Relaxed structures from a DFT study of interstitial Zn in AlP (F-43m)

They can include metastable forms and reference structures, such as a clean host or a free molecule. Learned potentials proposed many of the starting structures, and made any amorphous part.

A periodic cell (Al27P27Zn, charge +1, net moment 1 μB), relaxed in DD-RSH-CAM:
55
Lattice="-8.2175 0 8.2175 0 8.2175 8.2175 -8.2175 8.2175 0" pbc="T T T"
Al -2.698 2.666 0.046
Al -0.082 0.034 0.068
Al -5.5 5.473 0.09
Al -2.672 0.034 2.664
Al -0.064 2.66 2.679
Al -2.762 5.461 2.742
Al -5.498 8.198 2.74
P -4.126 4.098 4.105
P -6.858 6.833 4.104
P -9.599 9.579 4.12
Al -5.493 0.046 5.468
Al -2.759 2.73 5.47
Al -10.87 5.473 5.461
Al -5.49 5.465 5.472
Al -0.107 5.472 5.475
Al -8.222 8.198 5.463
Al -2.758 8.198 5.478
Al -5.493 10.845 5.469
P -6.856 4.099 6.835
P -4.122 6.834 6.839
P -12.331 9.582 6.847
P -9.584 6.856 6.853
P -6.874 9.565 6.854
P -9.615 12.304 6.854
Al -5.491 2.73 8.201
Al -8.219 5.461 8.199
Al -2.753 5.469 8.207
Al -10.965 8.212 8.213
Al -5.483 8.198 8.203
Al -8.235 10.944 8.216
P -9.598 4.124 9.58
P -12.326 6.855 9.594
P -6.876 6.856 9.564
P -15.058 9.578 9.578
P -9.6 9.579 9.579
P -4.138 9.577 9.582
P -12.326 12.305 9.564
P -6.875 12.304 9.596
P -9.598 15.039 9.58
Al -5.487 5.473 10.856
Al -8.233 8.213 10.945
Al -10.963 10.944 10.943
Al -5.489 10.947 10.957
Al -8.226 13.688 10.954
P -9.615 6.855 12.303
P -12.325 9.565 12.305
P -6.871 9.584 12.308
P -15.106 12.296 12.29
P -9.584 12.304 12.303
P -12.306 15.084 12.284
Al -8.222 10.947 13.69
Zn -13.712 13.697 13.684
P -9.598 9.578 15.041
P -12.313 12.298 15.084
P -15.112 15.083 15.089
